Relaxed structures: HfNb2Si2

Films of HfNb2Si2 were cut with (100) or (101) faces. Each has the bulk's composition, and bare surfaces. Indices refer to the conventional cell of the ordered crystal (P4/mbm). The in-plane lattice was held at the bulk's, and all atoms relaxed.

The (101) surface of HfNb2Si2 (P4/mbm), 10.8 Å film, relaxed in r2SCAN:
35
Lattice="6.8529 0 0 0 7.6917 0 0 0 23.3202" pbc="T T F"
Si 2.574 5.22 6.625
Nb 5.614 1.273 6.679
Hf 6.848 6.095 7.05
Si 4.248 6.856 7.224
Nb 1.139 3.382 7.68
Si 0.889 0.747 8.015
Nb 4.617 4.289 8.057
Hf 3.441 1.462 8.543
Si 6.017 2.236 8.972
Nb 2.247 6.414 9.073
Nb 5.672 7.327 9.57
Si 2.587 3.781 9.712
Hf 0 4.545 10.11
Si 4.277 5.306 10.475
Nb 1.174 1.735 10.652
Nb 4.593 2.703 11.147
Si 0.848 6.851 11.266
Hf 3.426 7.599 11.66
Si 6.005 0.655 12.054
Nb 2.26 4.803 12.173
Nb 5.678 5.771 12.668
Si 2.576 2.2 12.845
Hf 0 2.961 13.21
Si 4.266 3.725 13.609
Nb 1.181 0.179 13.75
Nb 4.606 1.092 14.247
Si 0.836 5.27 14.348
Hf 3.412 6.044 14.778
Nb 2.235 3.217 15.263
Si 5.964 6.759 15.305
Nb 5.714 4.124 15.64
Si 2.604 0.65 16.096
Hf 0.005 1.412 16.27
Nb 1.239 6.233 16.641
Si 4.279 2.286 16.696

The (101) surface of HfNb2Si2 (P4/mbm), 10.8 Å film, relaxed in PBEsol:
35
Lattice="6.8232 0 0 0 7.6518 0 0 0 23.3202" pbc="T T F"
Nb 5.597 1.224 6.723
Si 2.557 5.168 6.666
Hf 6.81 6.041 7.078
Si 4.22 6.809 7.274
Nb 1.124 3.351 7.715
Si 0.896 0.722 8.028
Nb 4.601 4.262 8.093
Hf 3.423 1.452 8.562
Si 5.987 2.215 8.995
Nb 2.235 6.371 9.099
Nb 5.646 7.28 9.584
Si 2.573 3.754 9.727
Hf -0.001 4.516 10.122
Si 4.261 5.278 10.49
Nb 1.172 1.721 10.655
Nb 4.572 2.688 11.15
Si 0.847 6.809 11.27
Hf 3.412 7.559 11.66
Si 5.976 0.658 12.05
Nb 2.251 4.779 12.17
Nb 5.651 5.746 12.665
Si 2.563 2.189 12.83
Hf 0.001 2.952 13.198
Si 4.251 3.713 13.593
Nb 1.177 0.187 13.736
Nb 4.588 1.096 14.221
Si 0.836 5.252 14.325
Hf 3.401 6.015 14.758
Nb 2.223 3.205 15.227
Si 5.927 6.746 15.292
Nb 5.699 4.116 15.605
Si 2.603 0.658 16.046
Hf 0.014 1.426 16.242
Nb 1.226 6.243 16.597
Si 4.266 2.299 16.654
